Relaxed structures: CoSi2

In CoSi2, a fraction x of the Co atoms was replaced by Ru. Every composition used one cell of 12 atoms with 4 of these sites, and the atoms and the lattice relaxed.

Co3RuSi8 (Pm-3m), relaxed in LDA:
{"group": "Pm-3m", "cell": {"a": 5.357}, "sites": [["Co", "3c", 0, 0.5, 0.5], ["Ru", "1a", 0, 0, 0], ["Si", "8g", 0.2579, 0.2579, 0.2579]]}

CoRuSi4 (P4/mmm), relaxed in LDA:
{"group": "P4/mmm", "cell": {"a": 3.705, "c": 5.814}, "sites": [["Co", "1d", 0.5, 0.5, 0.5], ["Ru", "1a", 0, 0, 0], ["Si", "4i", 0, 0.5, 0.2733]]}

CoRu3Si8 (Pm-3m), unstable to distortion according to a learned potential, relaxed in LDA:
{"group": "Pm-3m", "cell": {"a": 5.514}, "sites": [["Co", "1b", 0.5, 0.5, 0.5], ["Ru", "3d", 0, 0, 0.5], ["Si", "8g", 0.2626, 0.2626, 0.2626]]}

RuSi2 (Fm-3m), relaxed in LDA:
{"group": "Fm-3m", "cell": {"a": 5.595}, "sites": [["Ru", "4a", 0, 0, 0], ["Si", "8c", 0.25, 0.25, 0.25]]}
